Relaxed structures: RbScSe2O6

One point defect at a time was put into RbScSe2O6: O vacancy (3-fold site); Sc vacancy. The perfect cell has 40 atoms. Its lattice was held, and the atoms relaxed.

A neutral O vacancy (3-fold site) in RbScSe2O6 (P63mc), 40-atom cell, relaxed in HSE06:
39
Lattice="5.6091 0 0 -2.8045 4.8576 0 0 0 25.3911" pbc="T T T"
Rb 0.055 3.207 0.055
Se 2.901 1.563 1.969
O 2.903 0.037 2.672
O 1.581 2.326 2.674
O 4.224 2.325 2.672
Sc 0.1 3.18 3.895
Se -2.705 4.8 4.303
O 0.101 1.45 5.087
O -1.399 4.046 5.076
O 1.6 4.045 5.087
Rb 2.941 1.54 6.348
Se -0.056 3.271 8.635
O 2.579 0.085 9.115
O 4.02 2.582 9.115
Sc 2.806 1.618 10.363
Se 5.534 0.043 10.761
O 1.203 0.831 11.536
O 2.686 3.4 11.536
O 4.225 0.799 11.556
Rb -0.068 3.277 12.82
Se 2.761 1.644 14.732
O 2.756 0.121 15.443
O 1.433 2.411 15.42
O 4.078 2.411 15.443
Sc -0.037 3.26 16.655
Se 5.578 0.018 17.074
O -0.033 1.529 17.847
O 1.464 4.121 17.847
O -1.531 4.123 17.856
Rb 2.787 1.629 19.131
Se 0.026 3.223 21.046
O -1.303 2.464 21.74
O 0.02 4.754 21.74
O 1.341 2.464 21.767
Sc 2.838 1.6 22.969
Se -2.764 4.834 23.388
O 1.345 0.732 24.168
O 4.339 0.733 24.157
O 2.843 3.327 24.168

A neutral O vacancy (3-fold site) in RbScSe2O6 (P63mc), 40-atom cell, relaxed in PBEsol:
39
Lattice="5.6156 0 0 -2.8078 4.8632 0 0 0 24.2647" pbc="T T T"
Rb 0.049 3.214 0.009
Se 2.894 1.571 1.812
O 2.893 0.031 2.54
O 1.556 2.344 2.53
O 4.227 2.342 2.54
Sc 0.091 3.19 3.749
Se -2.717 4.811 4.136
O 0.095 1.468 4.944
O 1.584 4.047 4.944
O -1.401 4.051 4.932
Rb 2.94 1.545 6.019
Se -0.006 3.246 8.14
O 2.658 0.049 8.69
O 4.094 2.537 8.69
Sc 2.808 1.621 9.889
Se 5.53 0.049 10.276
O 1.211 0.843 11.063
O 4.217 0.808 11.108
O 2.683 3.392 11.063
Rb -0.082 3.289 12.18
Se 2.763 1.647 13.988
O 2.754 0.11 14.722
O 1.419 2.423 14.688
O 4.089 2.423 14.722
Sc -0.036 3.263 15.919
Se 5.59 0.015 16.325
O -0.028 1.542 17.117
O -1.518 4.119 17.132
O 1.459 4.117 17.117
Rb 2.79 1.631 18.228
Se 0.019 3.231 20.031
O -1.327 2.466 20.742
O 0.009 4.779 20.742
O 1.344 2.466 20.78
Sc 2.836 1.605 21.962
Se -2.769 4.841 22.369
O 1.355 0.74 23.171
O 4.329 0.743 23.155
O 2.844 3.32 23.171

A neutral O vacancy (3-fold site) in RbScSe2O6 (P63mc), 40-atom cell, relaxed in r2SCAN:
39
Lattice="5.6221 0 0 -2.811 4.8689 0 0 0 24.4952" pbc="T T T"
Rb 0.049 3.218 0.02
Se 2.898 1.573 1.849
O 2.897 0.043 2.573
O 1.57 2.34 2.565
O 4.222 2.338 2.573
Sc 0.091 3.193 3.782
Se -2.72 4.817 4.177
O 0.095 1.461 4.975
O -1.409 4.06 4.963
O 1.593 4.056 4.975
Rb 2.937 1.55 6.09
Se -0.007 3.25 8.236
O 2.649 0.047 8.768
O 4.095 2.551 8.768
Sc 2.814 1.621 9.978
Se 5.541 0.047 10.373
O 1.209 0.835 11.152
O 4.233 0.802 11.193
O 2.692 3.404 11.152
Rb -0.081 3.293 12.309
Se 2.765 1.65 14.14
O 1.43 2.42 14.839
O 2.757 0.123 14.87
O 4.083 2.42 14.87
Sc -0.038 3.268 16.068
Se 5.592 0.017 16.479
O -0.031 1.536 17.263
O -1.531 4.13 17.276
O 1.465 4.128 17.263
Rb 2.791 1.635 18.412
Se 0.021 3.234 20.242
O -1.314 2.473 20.95
O 1.338 2.473 20.986
O 0.013 4.771 20.95
Sc 2.841 1.606 22.17
Se -2.772 4.846 22.582
O 1.349 0.736 23.375
O 4.344 0.738 23.361
O 2.848 3.332 23.375
